Relaxed structures: La3Ga2

Biaxial strain was applied to La3Ga2 in the (001) plane. Positive strain is tensile. The atoms and the rest of the lattice relaxed, so that the only stress is the imposed one.

La3Ga2 (I4/mmm), relaxed in AM05 (Quantum ESPRESSO):
{"group": "I4/mmm", "cell": {"a": 3.796, "c": 18.845}, "sites": [["Ga", "4e", 0, 0, 0.4015], ["La", "2a", 0, 0, 0], ["La", "4e", 0, 0, 0.1865]]}

La3Ga2 (I4/mmm), relaxed in SCAN+rVV10 (VASP):
{"group": "I4/mmm", "cell": {"a": 3.833, "c": 18.776}, "sites": [["Ga", "4e", 0, 0, 0.3996], ["La", "2a", 0, 0, 0], ["La", "4e", 0, 0, 0.1876]]}

La3Ga2 (I4/mmm), relaxed in HSEsol (our DFT code):
{"group": "I4/mmm", "cell": {"a": 3.788, "c": 19.693}, "sites": [["Ga", "4e", 0, 0, 0.405], ["La", "2a", 0, 0, 0], ["La", "4e", 0, 0, 0.1818]]}

La3Ga2 (I4/mmm), relaxed in WC (SIESTA):
{"group": "I4/mmm", "cell": {"a": 3.826, "c": 18.774}, "sites": [["Ga", "4e", 0, 0, 0.4004], ["La", "2a", 0, 0, 0], ["La", "4e", 0, 0, 0.1872]]}

La3Ga2 (I4/mmm), -3% biaxial strain in the (001) plane, relaxed in r2SCAN (our DFT code):
{"group": "I4/mmm", "cell": {"a": 3.743, "c": 20.182}, "sites": [["Ga", "4e", 0, 0, 0.4018], ["La", "2a", 0, 0, 0], ["La", "4e", 0, 0, 0.1863]]}

La3Ga2 (I4/mmm), -3% biaxial strain in the (001) plane, relaxed in PBEsol (our DFT code):
{"group": "I4/mmm", "cell": {"a": 3.685, "c": 19.576}, "sites": [["Ga", "4e", 0, 0, 0.4015], ["La", "2a", 0, 0, 0], ["La", "4e", 0, 0, 0.1882]]}

La3Ga2 (I4/mmm), -3% biaxial strain in the (001) plane, relaxed in r2SCAN+SOC (our DFT code):
{"group": "I4/mmm", "cell": {"a": 3.742, "c": 20.238}, "sites": [["Ga", "4e", 0, 0, 0.402], ["La", "2a", 0, 0, 0], ["La", "4e", 0, 0, 0.186]]}

La3Ga2 (I4/mmm), -3% biaxial strain in the (001) plane, relaxed in SCAN+rVV10 (VASP):
{"group": "I4/mmm", "cell": {"a": 3.718, "c": 19.823}, "sites": [["Ga", "4e", 0, 0, 0.401], ["La", "2a", 0, 0, 0], ["La", "4e", 0, 0, 0.1876]]}

La3Ga2 (I4/mmm), -3% biaxial strain in the (001) plane, relaxed in HSEsol (our DFT code) (doubtful: it relaxed to a cell whose proportions differ from the given one's by over 8%):
{"group": "I4/mmm", "cell": {"a": 3.676, "c": 21.608}, "sites": [["Ga", "4e", 0, 0, 0.4084], ["La", "2a", 0, 0, 0], ["La", "4e", 0, 0, 0.1778]]}

La3Ga2 (I4/mmm), -3% biaxial strain in the (001) plane, relaxed in WC (SIESTA):
{"group": "I4/mmm", "cell": {"a": 3.712, "c": 19.88}, "sites": [["Ga", "4e", 0, 0, 0.4023], ["La", "2a", 0, 0, 0], ["La", "4e", 0, 0, 0.1869]]}

La3Ga2 (I4/mmm), -1.5% biaxial strain in the (001) plane, relaxed in r2SCAN (our DFT code):
{"group": "I4/mmm", "cell": {"a": 3.801, "c": 19.511}, "sites": [["Ga", "4e", 0, 0, 0.4005], ["La", "2a", 0, 0, 0], ["La", "4e", 0, 0, 0.1871]]}

La3Ga2 (I4/mmm), -1.5% biaxial strain in the (001) plane, relaxed in PBEsol (our DFT code):
{"group": "I4/mmm", "cell": {"a": 3.742, "c": 19.046}, "sites": [["Ga", "4e", 0, 0, 0.4008], ["La", "2a", 0, 0, 0], ["La", "4e", 0, 0, 0.1882]]}

La3Ga2 (I4/mmm), -1.5% biaxial strain in the (001) plane, relaxed in r2SCAN+SOC (our DFT code):
{"group": "I4/mmm", "cell": {"a": 3.8, "c": 19.534}, "sites": [["Ga", "4e", 0, 0, 0.4006], ["La", "2a", 0, 0, 0], ["La", "4e", 0, 0, 0.187]]}

La3Ga2 (I4/mmm), -1.5% biaxial strain in the (001) plane, relaxed in SCAN+rVV10 (VASP):
{"group": "I4/mmm", "cell": {"a": 3.776, "c": 19.268}, "sites": [["Ga", "4e", 0, 0, 0.4005], ["La", "2a", 0, 0, 0], ["La", "4e", 0, 0, 0.1877]]}

La3Ga2 (I4/mmm), -1.5% biaxial strain in the (001) plane, relaxed in HSEsol (our DFT code) (doubtful: it relaxed to a cell whose proportions differ from the given one's by over 8%):
{"group": "I4/mmm", "cell": {"a": 3.733, "c": 21.117}, "sites": [["Ga", "4e", 0, 0, 0.4106], ["La", "2a", 0, 0, 0], ["La", "4e", 0, 0, 0.1739]]}

La3Ga2 (I4/mmm), -1.5% biaxial strain in the (001) plane, relaxed in WC (SIESTA):
{"group": "I4/mmm", "cell": {"a": 3.769, "c": 19.308}, "sites": [["Ga", "4e", 0, 0, 0.4013], ["La", "2a", 0, 0, 0], ["La", "4e", 0, 0, 0.1873]]}

La3Ga2 (I4/mmm), +1.5% biaxial strain in the (001) plane, relaxed in r2SCAN (our DFT code):
{"group": "I4/mmm", "cell": {"a": 3.917, "c": 18.622}, "sites": [["Ga", "4e", 0, 0, 0.3992], ["La", "2a", 0, 0, 0], ["La", "4e", 0, 0, 0.1866]]}

La3Ga2 (I4/mmm), +1.5% biaxial strain in the (001) plane, relaxed in PBEsol (our DFT code):
{"group": "I4/mmm", "cell": {"a": 3.856, "c": 18.031}, "sites": [["Ga", "4e", 0, 0, 0.399], ["La", "2a", 0, 0, 0], ["La", "4e", 0, 0, 0.1881]]}

La3Ga2 (I4/mmm), +1.5% biaxial strain in the (001) plane, relaxed in r2SCAN+SOC (our DFT code):
{"group": "I4/mmm", "cell": {"a": 3.915, "c": 18.645}, "sites": [["Ga", "4e", 0, 0, 0.3993], ["La", "2a", 0, 0, 0], ["La", "4e", 0, 0, 0.1865]]}

La3Ga2 (I4/mmm), +1.5% biaxial strain in the (001) plane, relaxed in SCAN+rVV10 (VASP):
{"group": "I4/mmm", "cell": {"a": 3.891, "c": 18.305}, "sites": [["Ga", "4e", 0, 0, 0.3988], ["La", "2a", 0, 0, 0], ["La", "4e", 0, 0, 0.1874]]}

La3Ga2 (I4/mmm), +1.5% biaxial strain in the (001) plane, relaxed in HSEsol (our DFT code):
{"group": "I4/mmm", "cell": {"a": 3.846, "c": 19.138}, "sites": [["Ga", "4e", 0, 0, 0.4038], ["La", "2a", 0, 0, 0], ["La", "4e", 0, 0, 0.1823]]}

La3Ga2 (I4/mmm), +1.5% biaxial strain in the (001) plane, relaxed in WC (SIESTA):
{"group": "I4/mmm", "cell": {"a": 3.884, "c": 18.28}, "sites": [["Ga", "4e", 0, 0, 0.3995], ["La", "2a", 0, 0, 0], ["La", "4e", 0, 0, 0.1872]]}

La3Ga2 (I4/mmm), +3% biaxial strain in the (001) plane, relaxed in r2SCAN (our DFT code) (doubtful):
{"group": "I4/mmm", "cell": {"a": 3.974, "c": 18.044}, "sites": [["Ga", "4e", 0, 0, 0.3978], ["La", "2a", 0, 0, 0], ["La", "4e", 0, 0, 0.1863]]}

La3Ga2 (I4/mmm), +3% biaxial strain in the (001) plane, relaxed in PBEsol (our DFT code):
{"group": "I4/mmm", "cell": {"a": 3.913, "c": 17.439}, "sites": [["Ga", "4e", 0, 0, 0.3977], ["La", "2a", 0, 0, 0], ["La", "4e", 0, 0, 0.1883]]}

La3Ga2 (I4/mmm), +3% biaxial strain in the (001) plane, relaxed in AM05 (Quantum ESPRESSO):
{"group": "I4/mmm", "cell": {"a": 3.91, "c": 17.837}, "sites": [["Ga", "4e", 0, 0, 0.3996], ["La", "2a", 0, 0, 0], ["La", "4e", 0, 0, 0.1866]]}

La3Ga2 (I4/mmm), +3% biaxial strain in the (001) plane, relaxed in r2SCAN+SOC (our DFT code):
{"group": "I4/mmm", "cell": {"a": 3.973, "c": 18.076}, "sites": [["Ga", "4e", 0, 0, 0.398], ["La", "2a", 0, 0, 0], ["La", "4e", 0, 0, 0.1862]]}

La3Ga2 (I4/mmm), +3% biaxial strain in the (001) plane, relaxed in SCAN+rVV10 (VASP):
{"group": "I4/mmm", "cell": {"a": 3.948, "c": 17.626}, "sites": [["Ga", "4e", 0, 0, 0.3972], ["La", "2a", 0, 0, 0], ["La", "4e", 0, 0, 0.1875]]}

La3Ga2 (I4/mmm), +3% biaxial strain in the (001) plane, relaxed in HSEsol (our DFT code):
{"group": "I4/mmm", "cell": {"a": 3.903, "c": 18.586}, "sites": [["Ga", "4e", 0, 0, 0.4023], ["La", "2a", 0, 0, 0], ["La", "4e", 0, 0, 0.1829]]}

La3Ga2 (I4/mmm), +3% biaxial strain in the (001) plane, relaxed in WC (SIESTA):
{"group": "I4/mmm", "cell": {"a": 3.941, "c": 17.758}, "sites": [["Ga", "4e", 0, 0, 0.3983], ["La", "2a", 0, 0, 0], ["La", "4e", 0, 0, 0.1873]]}

La3Ga2 (I4/mmm), +3% biaxial strain in the (001) plane, other dimensions held, relaxed in r2SCAN (our DFT code):
{"group": "I4/mmm", "cell": {"a": 3.974, "c": 19.06}, "sites": [["Ga", "4e", 0, 0, 0.4012], ["La", "2a", 0, 0, 0], ["La", "4e", 0, 0, 0.1828]]}

La3Ga2 (I4/mmm), +3% biaxial strain in the (001) plane, other dimensions held, relaxed in PBEsol (our DFT code):
{"group": "I4/mmm", "cell": {"a": 3.913, "c": 18.549}, "sites": [["Ga", "4e", 0, 0, 0.4008], ["La", "2a", 0, 0, 0], ["La", "4e", 0, 0, 0.1848]]}

La3Ga2 (I4/mmm), +3% biaxial strain in the (001) plane, other dimensions held, relaxed in r2SCAN+SOC (our DFT code):
{"group": "I4/mmm", "cell": {"a": 3.973, "c": 19.077}, "sites": [["Ga", "4e", 0, 0, 0.4013], ["La", "2a", 0, 0, 0], ["La", "4e", 0, 0, 0.1828]]}

La3Ga2 (I4/mmm), +3% biaxial strain in the (001) plane, other dimensions held, relaxed in SCAN+rVV10 (VASP):
{"group": "I4/mmm", "cell": {"a": 3.948, "c": 18.781}, "sites": [["Ga", "4e", 0, 0, 0.4013], ["La", "2a", 0, 0, 0], ["La", "4e", 0, 0, 0.1836]]}

La3Ga2 (I4/mmm), +3% biaxial strain in the (001) plane, other dimensions held, relaxed in HSEsol (our DFT code):
{"group": "I4/mmm", "cell": {"a": 3.903, "c": 19.623}, "sites": [["Ga", "4e", 0, 0, 0.406], ["La", "2a", 0, 0, 0], ["La", "4e", 0, 0, 0.1789]]}

La3Ga2 (I4/mmm), +3% biaxial strain in the (001) plane, other dimensions held, relaxed in WC (SIESTA):
{"group": "I4/mmm", "cell": {"a": 3.941, "c": 18.774}, "sites": [["Ga", "4e", 0, 0, 0.4006], ["La", "2a", 0, 0, 0], ["La", "4e", 0, 0, 0.1853]]}
